Relaxed structures from a DFT study of interstitial W in Dy2O3 (Ia-3)

They can include metastable forms and reference structures, such as a clean host or a free molecule. Learned potentials proposed many of the starting structures, and made any amorphous part.

A periodic cell (Dy32O48W, charge +4, atomic moments summing to 1.9 μB), relaxed in r2SCAN:
81
Lattice="0 0 -10.5989 0 10.5989 0 10.5989 0 0" pbc="T T T"
O 3.812 1.38 -9.576
O 6.765 3.932 -9.63
O 1.536 6.653 -9.531
O 4.184 9.098 -9.267
O 8.775 9.167 -9.333
O 9.534 1.502 -9.234
O 1.071 3.785 -9.222
O 6.573 7.038 -9.182
O 6.645 1.106 -9.1
O 3.942 4.286 -9.14
O 1.344 9.602 -9.138
O 9.194 6.556 -8.883
Dy 5.251 2.664 -8.308
Dy 0.284 7.934 -8.231
Dy 2.974 0.05 -7.979
Dy 7.685 5.019 -7.988
W 7.958 7.943 -7.956
Dy 8.232 0.268 -7.924
Dy 2.344 5.237 -7.933
Dy 5.034 7.952 -7.682
Dy 0.067 2.624 -7.604
O 6.722 9.33 -7.029
O 1.376 1.001 -6.772
O 9.272 4.181 -6.811
O 3.974 6.284 -6.774
O 4.247 1.502 -6.69
O 6.384 3.785 -6.677
O 9.344 8.849 -6.73
O 7.143 6.719 -6.578
O 1.133 6.788 -6.644
O 3.782 9.234 -6.381
O 9.153 1.355 -6.282
O 1.507 3.907 -6.336
Dy 5.245 0.028 -5.291
Dy 2.652 2.299 -5.301
Dy 7.98 2.971 -5.259
Dy 5.286 5.22 -5.267
Dy 0.022 5.28 -5.293
Dy 0.046 0.013 -5.242
Dy 2.684 7.592 -5.247
Dy 7.945 8.248 -5.031
O 6.777 1.361 -4.304
O 3.84 3.919 -4.28
O 9.107 6.641 -4.196
O 1.52 9.209 -4.246
O 1.037 1.464 -3.93
O 9.578 3.801 -3.922
O 4.307 6.758 -3.94
O 6.287 9.137 -3.944
O 3.936 1.021 -3.835
O 6.692 4.233 -3.801
O 1.397 6.327 -3.814
O 9.247 9.53 -3.785
Dy 5.306 2.635 -2.999
Dy 0.059 7.922 -2.982
Dy 7.604 0.052 -2.671
Dy 3.001 5.291 -2.662
Dy 2.317 10.595 -2.651
Dy 8.313 5.235 -2.642
Dy 0.012 2.652 -2.314
Dy 5.259 7.964 -2.331
O 9.226 1.054 -1.512
O 1.383 4.266 -1.478
O 6.671 6.357 -1.527
O 3.921 9.56 -1.5
O 6.34 1.486 -1.391
O 4.281 3.823 -1.383
O 9.63 6.749 -1.369
O 1.01 9.128 -1.372
O 3.798 6.677 -1.067
O 6.81 9.245 -1.117
O 1.478 1.368 -1.033
O 9.14 3.926 -1.009
Dy 7.972 7.638 -0.281
Dy 7.938 2.316 -0.054
Dy 5.272 5.274 -0.071
Dy 2.634 8.294 -0.066
Dy 5.296 0.007 -0.02
Dy 0.032 0.067 -0.045
Dy 2.666 2.988 -0.011
Dy 0.073 5.259 -0.022

A periodic cell (Dy32O48W, charge +2, atomic moments summing to 1.8 μB), relaxed in r2SCAN:
81
Lattice="0 0 -10.5989 0 10.5989 0 10.5989 0 0" pbc="T T T"
Dy 0.024 5.297 -10.593
O 3.804 1.386 -9.566
O 6.764 3.916 -9.601
O 1.525 6.671 -9.537
O 9.039 9.202 -9.384
O 4.216 9.094 -9.255
O 9.541 1.533 -9.237
O 1.049 3.803 -9.215
O 6.487 6.866 -9.172
O 6.65 1.084 -9.109
O 3.928 4.284 -9.113
O 1.396 9.605 -9.147
O 9.195 6.507 -8.985
Dy 5.26 2.656 -8.303
Dy 0.219 7.979 -8.263
Dy 2.988 0.038 -7.967
Dy 7.622 5.096 -7.957
Dy 8.275 0.201 -7.94
Dy 2.31 5.259 -7.929
W 7.949 7.948 -7.949
Dy 0.039 2.641 -7.594
Dy 5.08 7.917 -7.634
O 6.702 9.389 -6.912
O 1.371 1.014 -6.784
O 9.248 4.213 -6.788
O 3.903 6.291 -6.75
O 4.25 1.494 -6.682
O 6.356 3.764 -6.66
O 9.41 9.031 -6.725
O 1.083 6.802 -6.642
O 6.859 6.694 -6.513
O 3.773 9.225 -6.36
O 9.134 1.381 -6.296
O 1.494 3.911 -6.33
Dy 5.275 0 -5.303
Dy 2.648 2.294 -5.294
Dy 7.966 2.982 -5.256
Dy 0.005 5.291 -5.287
Dy 5.305 5.271 -5.291
Dy 0.002 10.59 -5.275
Dy 2.654 7.593 -5.246
Dy 7.938 8.252 -5.15
O 6.777 1.363 -4.289
O 3.823 3.925 -4.272
O 9.099 6.644 -4.221
O 1.492 9.217 -4.249
O 1.024 1.474 -3.929
O 9.566 3.805 -3.907
O 4.285 6.775 -3.927
O 6.301 9.128 -3.928
O 3.929 1.02 -3.829
O 6.68 4.249 -3.798
O 1.384 6.332 -3.796
O 9.231 9.539 -3.783
Dy 5.294 2.645 -3.003
Dy 0.024 7.933 -2.981
Dy 2.295 0.004 -2.651
Dy 7.597 0.029 -2.666
Dy 3.004 5.293 -2.647
Dy 8.3 5.268 -2.632
Dy 0.004 2.652 -2.296
Dy 5.275 7.962 -2.317
O 9.217 1.048 -1.5
O 1.369 4.277 -1.469
O 6.667 6.357 -1.515
O 3.915 9.564 -1.502
O 6.331 1.492 -1.391
O 4.274 3.823 -1.369
O 9.596 6.768 -1.37
O 1.013 9.121 -1.372
O 6.798 9.252 -1.077
O 1.476 1.372 -1.027
O 9.12 3.934 -1.009
O 3.806 6.679 -1.049
Dy 7.959 7.644 -0.148
Dy 2.644 8.303 -0.052
Dy 5.294 0.006 -0.011
Dy 10.592 0.026 -0.007
Dy 7.931 2.315 -0.042
Dy 2.651 3.003 -0.004
Dy 5.296 5.306 -0.023

A periodic cell (Dy32O48W), relaxed in r2SCAN:
81
Lattice="0 0 -10.5989 0 10.5989 0 10.5989 0 0" pbc="T T T"
Dy 5.315 5.309 -10.593
Dy 10.594 5.316 -10.585
Dy 5.31 10.587 -10.587
Dy 10.586 10.593 -10.58
O 3.804 1.386 -9.562
O 6.776 3.907 -9.589
O 1.525 6.654 -9.547
O 9.127 9.194 -9.449
O 4.205 9.112 -9.256
O 9.547 1.523 -9.243
O 1.044 3.8 -9.221
O 6.446 6.768 -9.194
O 6.64 1.093 -9.114
O 3.925 4.271 -9.112
O 9.194 6.447 -9.126
O 1.391 9.59 -9.121
Dy 5.276 2.665 -8.299
Dy 0.108 7.933 -8.249
Dy 2.983 0.026 -7.963
Dy 8.249 0.108 -7.963
W 7.946 7.948 -7.955
Dy 7.649 5.191 -7.934
Dy 2.315 5.271 -7.933
Dy 0.023 2.632 -7.599
Dy 5.191 7.963 -7.648
O 1.373 1.026 -6.784
O 9.257 4.204 -6.784
O 3.908 6.306 -6.776
O 6.706 9.448 -6.77
O 4.255 1.497 -6.676
O 6.351 3.775 -6.655
O 9.447 9.125 -6.705
O 1.095 6.784 -6.641
O 6.772 6.705 -6.449
O 9.121 1.391 -6.308
O 1.494 3.911 -6.335
O 3.775 9.242 -6.35
Dy 2.651 2.295 -5.293
Dy 7.963 2.982 -5.272
Dy 5.314 5.306 -5.317
Dy 10.586 5.311 -5.31
Dy 2.666 7.598 -5.276
Dy 5.305 10.579 -5.312
Dy 10.58 10.583 -5.306
Dy 7.964 8.246 -5.188
O 6.784 1.372 -4.273
O 3.815 3.927 -4.268
O 1.497 9.22 -4.255
O 9.114 6.639 -4.201
O 1.03 1.483 -3.927
O 9.562 3.803 -3.911
O 4.272 6.783 -3.926
O 6.308 9.12 -3.907
O 3.928 1.03 -3.814
O 6.677 4.255 -3.8
O 1.388 6.334 -3.803
O 9.244 9.546 -3.774
Dy 5.294 2.651 -3.004
Dy 0.027 7.933 -2.982
Dy 2.295 0.004 -2.652
Dy 7.599 0.022 -2.667
Dy 3.004 5.293 -2.646
Dy 8.298 5.275 -2.631
Dy 0.004 2.646 -2.295
Dy 5.272 7.962 -2.316
O 9.22 1.042 -1.497
O 1.371 4.267 -1.485
O 6.654 6.35 -1.522
O 3.911 9.561 -1.495
O 6.335 1.494 -1.387
O 4.267 3.813 -1.372
O 9.588 6.776 -1.39
O 1.026 9.113 -1.372
O 6.784 9.255 -1.094
O 1.484 1.371 -1.031
O 9.114 3.925 -1.025
O 3.801 6.676 -1.042
Dy 7.934 7.648 -0.105
Dy 7.933 2.315 -0.026
Dy 2.647 3.003 -0.005
Dy 2.633 8.298 -0.023

A periodic cell (Dy32O48W, charge +6), relaxed in r2SCAN:
81
Lattice="0 0 -10.5989 0 10.5989 0 10.5989 0 0" pbc="T T T"
O 3.8 1.396 -9.565
O 6.77 3.971 -9.633
O 1.501 6.664 -9.506
O 4.143 9.104 -9.285
O 8.689 9.143 -9.264
O 9.504 1.501 -9.232
O 1.062 3.78 -9.216
O 6.613 1.155 -9.105
O 3.934 4.311 -9.147
O 6.636 7.21 -9.143
O 1.326 9.635 -9.129
O 9.143 6.636 -8.688
Dy 5.213 2.689 -8.3
Dy 0.381 7.958 -8.192
Dy 2.967 0.074 -7.975
Dy 7.705 4.916 -7.956
Dy 8.191 0.374 -7.941
Dy 2.333 5.223 -7.921
W 7.949 7.953 -7.945
Dy 4.918 7.942 -7.704
Dy 0.085 2.607 -7.597
O 6.751 9.263 -7.205
O 1.365 0.987 -6.75
O 9.285 4.143 -6.792
O 3.974 6.262 -6.769
O 4.237 1.517 -6.681
O 6.391 3.794 -6.664
O 9.267 8.684 -6.749
O 1.155 6.792 -6.613
O 7.209 6.751 -6.634
O 3.796 9.232 -6.39
O 9.127 1.326 -6.266
O 1.497 3.902 -6.332
Dy 5.196 0.053 -5.254
Dy 2.639 2.308 -5.287
Dy 0.035 5.264 -5.264
Dy 0.054 0.045 -5.197
Dy 7.977 2.966 -5.222
Dy 5.255 5.195 -5.243
Dy 2.69 7.597 -5.213
Dy 7.941 8.193 -4.919
O 6.749 1.364 -4.312
O 3.822 3.918 -4.271
O 1.516 9.216 -4.239
O 9.105 6.613 -4.141
O 6.262 9.126 -3.971
O 1.026 1.476 -3.919
O 9.566 3.802 -3.902
O 4.312 6.748 -3.934
O 3.919 1.027 -3.821
O 6.682 4.238 -3.781
O 1.397 6.332 -3.801
O 9.233 9.506 -3.796
Dy 5.288 2.638 -2.99
Dy 0.076 7.922 -2.966
Dy 7.597 0.083 -2.691
Dy 2.99 5.287 -2.658
Dy 2.308 0.01 -2.641
Dy 8.3 5.214 -2.607
Dy 0.01 2.658 -2.31
Dy 5.222 7.975 -2.332
O 9.215 1.059 -1.517
O 1.379 4.269 -1.478
O 6.665 6.39 -1.501
O 3.901 9.565 -1.497
O 6.331 1.495 -1.397
O 4.272 3.821 -1.38
O 0.987 9.148 -1.364
O 9.635 6.77 -1.325
O 6.791 9.284 -1.156
O 3.782 6.68 -1.059
O 1.476 1.379 -1.028
O 9.148 3.933 -0.986
Dy 7.957 7.706 -0.382
Dy 0.044 0.102 -0.056
Dy 7.92 2.331 -0.077
Dy 5.243 5.251 -0.103
Dy 2.607 8.299 -0.085
Dy 5.264 0.034 -0.034
Dy 2.66 2.989 -0.012
Dy 0.104 5.242 -0.046

A periodic cell (Dy32O48W, charge +1, atomic moments summing to 0.8 μB), relaxed in r2SCAN:
81
Lattice="0 0 -10.5989 0 10.5989 0 10.5989 0 0" pbc="T T T"
Dy 10.582 0.011 -10.592
Dy 0.013 5.305 -10.584
O 3.801 1.387 -9.565
O 6.762 3.909 -9.597
O 1.53 6.663 -9.545
O 9.062 9.201 -9.426
O 4.221 9.105 -9.252
O 9.544 1.528 -9.234
O 1.048 3.803 -9.216
O 6.471 6.835 -9.202
O 6.645 1.074 -9.107
O 3.928 4.279 -9.114
O 9.202 6.471 -9.062
O 1.388 9.598 -9.136
Dy 5.268 2.658 -8.302
Dy 0.148 7.962 -8.264
Dy 2.986 0.027 -7.964
Dy 7.633 5.151 -7.963
Dy 8.264 0.146 -7.934
Dy 2.313 5.27 -7.933
W 7.949 7.948 -7.949
Dy 0.031 2.639 -7.595
Dy 5.151 7.934 -7.633
O 1.37 1.018 -6.783
O 9.252 4.223 -6.79
O 3.911 6.298 -6.761
O 6.695 9.425 -6.836
O 4.25 1.495 -6.681
O 6.353 3.769 -6.663
O 9.426 9.061 -6.695
O 1.077 6.79 -6.645
O 6.836 6.695 -6.472
O 3.769 9.233 -6.352
O 9.135 1.388 -6.3
O 1.497 3.91 -6.332
Dy 2.65 2.292 -5.292
Dy 7.965 2.986 -5.27
Dy 0.006 5.292 -5.292
Dy 5.315 5.286 -5.305
Dy 2.659 7.594 -5.266
Dy 5.286 10.591 -5.313
Dy 10.591 10.583 -5.287
Dy 7.935 8.262 -5.151
O 6.782 1.37 -4.281
O 3.822 3.927 -4.272
O 1.494 9.216 -4.251
O 9.107 6.644 -4.221
O 1.026 1.476 -3.927
O 9.566 3.8 -3.91
O 4.281 6.782 -3.928
O 6.299 9.134 -3.911
O 3.928 1.026 -3.82
O 6.682 4.251 -3.803
O 1.389 6.331 -3.8
O 9.234 9.544 -3.77
Dy 5.294 2.65 -3.006
Dy 0.028 7.932 -2.986
Dy 2.292 0.004 -2.651
Dy 7.595 0.031 -2.66
Dy 3.007 5.293 -2.647
Dy 8.303 5.266 -2.638
Dy 0.004 2.647 -2.292
Dy 5.271 7.964 -2.313
O 9.215 1.047 -1.495
O 1.371 4.271 -1.478
O 6.663 6.352 -1.529
O 3.91 9.565 -1.498
O 6.332 1.497 -1.388
O 4.272 3.821 -1.371
O 9.598 6.761 -1.387
O 1.018 9.114 -1.37
O 6.79 9.251 -1.077
O 1.477 1.37 -1.026
O 9.116 3.927 -1.017
O 3.804 6.68 -1.047
Dy 7.962 7.633 -0.147
Dy 5.292 0.005 -0.006
Dy 7.932 2.311 -0.028
Dy 2.648 3.005 -0.006
Dy 5.306 5.313 -0.011
Dy 2.64 8.302 -0.032

A periodic cell (Dy32O48W, charge +3, atomic moments summing to 2.8 μB), relaxed in r2SCAN:
81
Lattice="0 0 -10.5989 0 10.5989 0 10.5989 0 0" pbc="T T T"
O 3.814 1.38 -9.573
O 6.77 3.917 -9.613
O 1.528 6.663 -9.541
O 8.971 9.172 -9.371
O 4.22 9.09 -9.262
O 9.542 1.516 -9.237
O 1.061 3.795 -9.224
O 6.544 6.928 -9.186
O 6.655 1.085 -9.103
O 3.941 4.287 -9.13
O 1.384 9.6 -9.146
O 9.187 6.529 -8.973
Dy 5.259 2.656 -8.311
Dy 0.242 7.961 -8.265
Dy 2.992 0.035 -7.975
Dy 7.646 5.059 -7.975
W 7.958 7.943 -7.956
Dy 8.271 0.228 -7.937
Dy 2.327 5.252 -7.937
Dy 0.06 2.631 -7.602
Dy 5.075 7.925 -7.646
O 6.73 9.357 -6.94
O 1.377 1 -6.782
O 9.263 4.203 -6.81
O 3.934 6.286 -6.766
O 4.257 1.492 -6.688
O 6.375 3.771 -6.675
O 1.098 6.796 -6.65
O 9.372 8.958 -6.726
O 6.945 6.714 -6.541
O 3.789 9.223 -6.37
O 9.147 1.371 -6.298
O 1.505 3.907 -6.339
Dy 5.269 0.009 -5.301
Dy 2.656 2.292 -5.301
Dy 7.979 2.976 -5.261
Dy 0.018 5.283 -5.296
Dy 5.305 5.25 -5.29
Dy 2.669 7.59 -5.255
Dy 0.024 10.597 -5.266
Dy 7.939 8.254 -5.07
O 6.783 1.362 -4.301
O 3.837 3.922 -4.283
O 1.507 9.212 -4.255
O 9.107 6.639 -4.213
O 1.033 1.465 -3.934
O 9.578 3.798 -3.919
O 4.302 6.767 -3.941
O 6.3 9.131 -3.929
O 3.938 1.018 -3.834
O 6.691 4.243 -3.807
O 1.396 6.325 -3.811
O 9.239 9.529 -3.784
Dy 5.305 2.641 -3.008
Dy 0.053 7.925 -2.988
Dy 7.603 0.047 -2.669
Dy 3.01 5.289 -2.658
Dy 2.308 10.597 -2.655
Dy 8.314 5.241 -2.644
Dy 0.013 2.647 -2.306
Dy 5.265 7.96 -2.324
O 9.226 1.045 -1.506
O 1.381 4.269 -1.479
O 6.678 6.357 -1.528
O 3.922 9.56 -1.501
O 6.339 1.49 -1.394
O 4.286 3.822 -1.379
O 9.617 6.755 -1.383
O 1.017 9.118 -1.372
O 3.811 6.674 -1.057
O 6.81 9.247 -1.1
O 1.481 1.365 -1.03
O 9.134 3.926 -1.012
Dy 7.977 7.631 -0.243
Dy 7.938 2.312 -0.052
Dy 2.649 8.295 -0.058
Dy 0.013 0.037 -0.023
Dy 5.301 0.004 -0.017
Dy 2.663 2.995 -0.012
Dy 0.051 5.278 -0.012
Dy 5.294 5.288 -0.047

A periodic cell (Dy32O48W, charge +5, atomic moments summing to 0.9 μB), relaxed in r2SCAN:
81
Lattice="0 0 -10.5989 0 10.5989 0 10.5989 0 0" pbc="T T T"
O 3.806 1.396 -9.566
O 6.778 3.991 -9.607
O 1.528 6.652 -9.531
O 4.166 9.105 -9.256
O 8.844 9.157 -9.304
O 9.51 1.514 -9.237
O 1.06 3.778 -9.216
O 6.612 7.313 -9.159
O 6.621 1.142 -9.106
O 3.939 4.306 -9.144
O 1.348 9.624 -9.135
O 9.16 6.596 -8.856
Dy 5.23 2.689 -8.296
Dy 0.335 7.937 -8.26
Dy 2.971 0.07 -7.974
Dy 8.193 0.306 -7.967
Dy 7.704 4.99 -7.93
Dy 2.328 5.227 -7.923
W 7.949 7.948 -7.949
Dy 0.068 2.608 -7.601
Dy 4.964 7.958 -7.637
O 6.737 9.3 -7.041
O 1.36 0.991 -6.753
O 9.276 4.155 -6.791
O 3.95 6.272 -6.762
O 4.239 1.519 -6.681
O 6.388 3.782 -6.66
O 9.285 8.583 -6.738
O 7.053 6.739 -6.594
O 1.132 6.791 -6.641
O 3.77 9.243 -6.366
O 9.119 1.306 -6.29
O 1.492 3.901 -6.331
Dy 5.22 0.043 -5.269
Dy 2.645 2.309 -5.289
Dy 5.272 5.22 -5.26
Dy 0.022 5.274 -5.28
Dy 0.048 0.042 -5.197
Dy 7.974 2.957 -5.236
Dy 2.669 7.591 -5.224
Dy 7.883 8.195 -4.952
O 6.753 1.368 -4.301
O 3.824 3.927 -4.273
O 9.084 6.615 -4.172
O 1.506 9.218 -4.242
O 1.027 1.471 -3.918
O 9.568 3.794 -3.91
O 4.311 6.764 -3.931
O 6.25 9.147 -3.926
O 3.92 1.027 -3.823
O 6.682 4.238 -3.789
O 1.388 6.329 -3.811
O 9.213 9.51 -3.813
Dy 5.289 2.639 -2.996
Dy 0.059 7.924 -2.99
Dy 7.594 0.078 -2.678
Dy 2.989 5.295 -2.661
Dy 2.31 0.002 -2.637
Dy 8.304 5.219 -2.62
Dy 0.01 2.658 -2.302
Dy 5.239 7.972 -2.308
O 9.215 1.059 -1.508
O 1.379 4.27 -1.475
O 6.685 6.386 -1.486
O 3.911 9.567 -1.487
O 6.329 1.503 -1.388
O 4.272 3.826 -1.38
O 9.647 6.749 -1.372
O 0.988 9.132 -1.367
O 3.792 6.678 -1.057
O 6.813 9.281 -1.126
O 1.474 1.371 -1.025
O 9.144 3.929 -0.997
Dy 8.014 7.701 -0.346
Dy 7.923 2.341 -0.062
Dy 5.251 5.255 -0.101
Dy 2.63 8.304 -0.074
Dy 5.276 0.023 -0.018
Dy 0.026 0.077 -0.038
Dy 2.654 2.989 -0.009
Dy 0.078 5.254 -0.029

A periodic cell (Dy32O48W, charge +6), relaxed in r2SCAN:
81
Lattice="0 0 -10.5989 0 10.5989 0 10.5989 0 0" pbc="T T T"
Dy 7.898 7.554 -10.569
O 3.218 1.362 -9.468
O 6.782 3.935 -9.541
O 1.5 6.691 -9.511
O 9.058 9.151 -9.494
W 1.261 1.26 -9.351
O 9.933 1.31 -9.32
O 1.286 9.93 -9.292
O 1.142 3.213 -9.239
O 3.906 4.237 -9.187
O 6.341 6.811 -9.209
O 4.225 9.14 -9.182
O 6.689 1.094 -9.103
O 9.261 6.282 -9.087
Dy 5.326 2.706 -8.233
Dy 10.542 7.86 -8.239
Dy 2.371 5.327 -7.9
Dy 7.565 5.331 -7.935
Dy 8.276 10.551 -7.9
Dy 3.203 10.389 -7.712
Dy 5.36 7.908 -7.569
O 1.371 1.145 -7.397
Dy 10.388 2.894 -7.407
O 3.927 6.311 -6.808
O 6.704 9.56 -6.795
O 4.239 1.417 -6.696
O 6.311 3.796 -6.677
O 9.126 4.411 -6.678
O 1.064 6.782 -6.669
O 9.585 9.125 -6.639
O 9.144 1.423 -6.378
O 1.417 3.908 -6.367
O 6.791 6.686 -6.325
O 3.926 9.125 -6.194
Dy 2.705 2.372 -5.279
Dy 5.321 5.321 -5.282
Dy 2.668 7.566 -5.27
Dy 7.951 8.268 -5.285
Dy 7.908 3.037 -5.245
Dy 10.593 5.353 -5.234
Dy 5.37 10.593 -5.25
Dy 10.513 10.587 -5.207
O 6.811 1.395 -4.265
O 3.795 3.928 -4.292
O 1.515 9.261 -4.321
O 9.108 6.692 -4.216
O 1.093 1.503 -3.915
O 9.559 3.811 -3.9
O 4.279 6.793 -3.918
O 6.388 9.107 -3.913
O 3.934 1.065 -3.821
O 6.687 4.28 -3.812
O 1.396 6.339 -3.792
O 9.268 9.6 -3.739
Dy 0.036 7.898 -3.051
Dy 5.333 2.671 -3.041
Dy 7.55 0.035 -2.706
Dy 8.268 5.321 -2.653
Dy 3.037 5.361 -2.694
Dy 2.362 10.545 -2.741
Dy 10.55 2.705 -2.328
Dy 5.319 7.952 -2.335
O 9.149 1.111 -1.55
O 4.411 3.925 -1.478
O 1.423 4.226 -1.462
O 6.691 6.388 -1.496
O 1.108 9.056 -1.452
O 3.964 9.586 -1.48
O 6.281 1.519 -1.344
O 9.6 6.865 -1.336
O 9.123 3.965 -1.019
O 3.811 6.704 -1.042
O 6.862 9.27 -1.002
O 1.312 1.285 -0.68
Dy 10.158 10.162 -0.447
Dy 2.892 3.197 -0.215
Dy 7.861 2.364 -0.06
Dy 10.586 5.395 -0.092
Dy 2.703 8.275 -0.056
Dy 5.353 5.37 -0.011
Dy 5.39 10.516 -0.016

A periodic cell (Dy64O96W, charge +4, atomic moments summing to 1.9 μB), relaxed in r2SCAN:
161
Lattice="-10.5989 -10.5989 0 -10.5989 0 -10.5989 0 -10.5989 -10.5989" pbc="T T T"
O -12.41 -12.032 -19.93
O -14.629 -14.142 -19.771
O -17.256 -16.904 -19.721
W -13.249 -13.249 -18.548
Dy -12.967 -10.32 -18.52
Dy -16.175 -13.238 -18.25
Dy -10.563 -7.928 -18.187
O -14.479 -11.855 -17.595
O -17.251 -14.904 -17.376
O -9.241 -9.594 -17.375
O -16.955 -19.688 -17.282
O -14.83 -17.398 -17.277
O -11.868 -12.355 -17.326
O -14.087 -14.465 -17.167
O -19.699 -17.285 -16.939
O -12.067 -9.228 -16.881
Dy -13.226 -18.243 -15.865
Dy -15.926 -15.968 -15.859
Dy -18.567 -13.608 -15.863
Dy -7.944 -8.301 -15.902
Dy -10.56 -10.573 -15.834
Dy -13.27 -12.933 -15.608
O -14.413 -19.82 -14.86
O -17.374 -17.263 -14.882
O -9.108 -11.974 -14.852
O -14.421 -9.239 -14.893
O -12.11 -14.545 -14.798
O -11.637 -17.394 -14.527
O -16.898 -14.421 -14.541
O -14.919 -12.061 -14.513
O -9.579 -9.122 -14.535
O -11.633 -6.795 -14.514
O -14.524 -16.945 -14.409
O -19.808 -14.861 -14.407
O -9.229 -14.862 -14.401
O -11.969 -11.655 -14.385
O -6.683 -9.542 -14.406
Dy -15.903 -18.562 -13.584
Dy -10.564 -13.271 -13.551
Dy -2.984 -10.578 -13.291
Dy -12.884 -5.339 -13.278
Dy -18.197 -15.896 -13.243
Dy -12.914 -15.919 -13.207
Dy -13.613 -10.559 -13.219
Dy -8.285 -10.593 -13.237
Dy -10.595 -18.535 -12.913
Dy -15.915 -13.248 -12.88
Dy -5.334 -13.226 -12.946
Dy -10.6 -7.955 -12.898
O -11.973 -20.151 -12.088
O -9.215 -16.955 -12.091
O -14.53 -14.844 -12.101
O -17.288 -11.636 -12.09
O -6.669 -11.635 -12.096
O -11.982 -9.541 -12.107
O -9.233 -6.319 -12.078
O -11.635 -14.413 -11.955
O -20.198 -12.076 -11.956
O -9.559 -12.083 -11.976
O -14.864 -9.103 -11.983
O -4.261 -9.104 -11.97
O -6.354 -6.791 -11.985
O -11.578 -3.837 -11.984
O -17.411 -14.516 -11.655
O -14.409 -11.962 -11.653
O -3.788 -11.952 -11.7
O -9.107 -9.215 -11.656
O -12.084 -17.276 -11.638
O -6.79 -14.523 -11.645
O -12.077 -6.659 -11.605
Dy -13.227 -2.966 -10.89
Dy -7.955 -18.196 -10.596
Dy -15.894 -15.888 -10.599
Dy -10.599 -15.895 -10.587
Dy -13.243 -13.581 -10.591
Dy -18.529 -12.889 -10.634
Dy -7.991 -12.912 -10.622
Dy -15.899 -10.601 -10.593
Dy -10.61 -10.598 -10.596
Dy -5.313 -10.583 -10.618
Dy -13.248 -8.313 -10.614
Dy -2.672 -8.254 -10.632
Dy -7.937 -7.613 -10.608
Dy -10.537 -5.337 -10.624
O -12.098 -11.964 -9.552
O -17.397 -9.213 -9.559
O -6.795 -9.227 -9.566
O -14.43 -6.67 -9.616
O -3.814 -6.657 -9.562
O -9.094 -14.53 -9.545
O -9.081 -3.935 -9.535
O -6.397 -12.1 -9.253
O -9.542 -17.408 -9.216
O -14.853 -14.398 -9.234
O -16.966 -12.091 -9.233
O -11.654 -9.096 -9.23
O -1.068 -9.099 -9.22
O -9.55 -6.794 -9.226
O -11.963 -14.851 -9.098
O -9.241 -11.635 -9.115
O -14.535 -9.538 -9.106
O -3.957 -9.501 -9.089
O -6.676 -6.34 -9.117
O -9.246 -0.995 -9.122
O -12.018 -4.043 -8.902
Dy -10.603 -13.243 -8.282
Dy -15.934 -7.971 -8.31
Dy -5.324 -7.907 -8.284
Dy -10.322 -2.66 -8.248
Dy -8.307 -15.912 -7.951
Dy -7.65 -10.556 -7.973
Dy -13.53 -5.579 -7.978
Dy -2.983 -5.294 -7.954
Dy -18.19 -10.585 -7.947
Dy -12.915 -10.605 -7.944
Dy -8.249 -5.343 -7.925
Dy -10.574 -7.991 -7.614
Dy -5.295 -2.656 -7.616
O -14.534 -11.646 -6.801
O -9.222 -9.558 -6.782
O -11.941 -6.397 -6.81
O -1.363 -6.36 -6.792
O -6.657 -4.264 -6.784
O -9.531 -14.407 -6.665
O -11.644 -12.099 -6.665
O -6.348 -9.104 -6.673
O -4.245 -6.803 -6.669
O -9.501 -3.798 -6.646
O -6.817 -11.963 -6.363
O -6.804 -1.369 -6.353
O -12.084 -9.241 -6.336
O -9.103 -6.671 -6.332
O -3.8 -3.934 -6.346
Dy -10.598 -15.896 -5.306
Dy -13.254 -12.916 -5.308
Dy -15.898 -10.603 -5.312
Dy -10.603 -10.61 -5.299
Dy -5.361 -10.561 -5.275
Dy -7.961 -8.285 -5.29
Dy -2.65 -7.586 -5.284
Dy -10.586 -5.315 -5.281
Dy -5.288 -5.3 -5.303
Dy -7.907 -2.986 -5.276
O -9.086 -11.981 -4.244
O -6.792 -6.683 -4.242
O -1.489 -3.936 -4.246
O -9.545 -9.107 -3.913
O -6.34 -3.816 -3.922
O -4.263 -1.485 -3.943
O -11.967 -11.654 -3.797
O -6.665 -9.579 -3.82
O -3.916 -6.357 -3.791
Dy -10.581 -13.249 -3.018
Dy -5.298 -7.943 -3.001
Dy -8.3 -10.601 -2.656
Dy -7.614 -5.305 -2.661
O -3.929 -4.243 -1.514
O -6.319 -6.776 -1.364
O -9.123 -9.234 -1.016
Dy -5.338 -5.326 -0.064
Dy -10.571 -10.529 -0.04
